Relaxed structures: RuAl

One point defect at a time was put into strained RuAl: Ru-on-Al antisite; Ru vacancy. The perfect cell has 32 atoms. Its lattice was held, and the atoms relaxed.

RuAl (P4/mmm), under -2.4% of biaxial strain in the (001) plane, relaxed in PBEsol (Quantum ESPRESSO):
{"group": "P4/mmm", "cell": {"a": 2.905, "c": 3.047}, "sites": [["Al", "1a", 0, 0, 0], ["Ru", "1d", 0.5, 0.5, 0.5]]}

A neutral Ru-on-Al antisite in RuAl (P4/mmm), under -2.4% of biaxial strain in the (001) plane, 32-atom cell, relaxed in PBEsol (Quantum ESPRESSO):
{"group": "I4/mmm", "cell": {"a": 8.216, "c": 12.189}, "sites": [["Al", "2b", 0, 0, 0.5], ["Al", "4c", 0, 0.5, 0], ["Al", "4d", 0, 0.5, 0.25], ["Al", "4e", 0, 0, 0.2516], ["Al", "8f", 0.25, 0.25, 0.25], ["Al", "8h", 0.2495, 0.2495, 0.5], ["Ru", "2a", 0, 0, 0], ["Ru", "16n", 0, 0.2497, 0.1253], ["Ru", "16n", 0, 0.2521, 0.3747]]}

A neutral Ru vacancy in RuAl (P4/mmm), under -2.4% of biaxial strain in the (001) plane, 32-atom cell, relaxed in PBEsol (Quantum ESPRESSO):
{"group": "I4/mmm", "cell": {"a": 8.216, "c": 12.189}, "sites": [["Al", "16n", 0, 0.2485, 0.375], ["Al", "16n", 0, 0.2507, 0.1248], ["Ru", "2a", 0, 0, 0], ["Ru", "4c", 0, 0.5, 0], ["Ru", "4d", 0, 0.5, 0.25], ["Ru", "4e", 0, 0, 0.249], ["Ru", "8f", 0.25, 0.25, 0.25], ["Ru", "8h", 0.2486, 0.2486, 0.5]]}
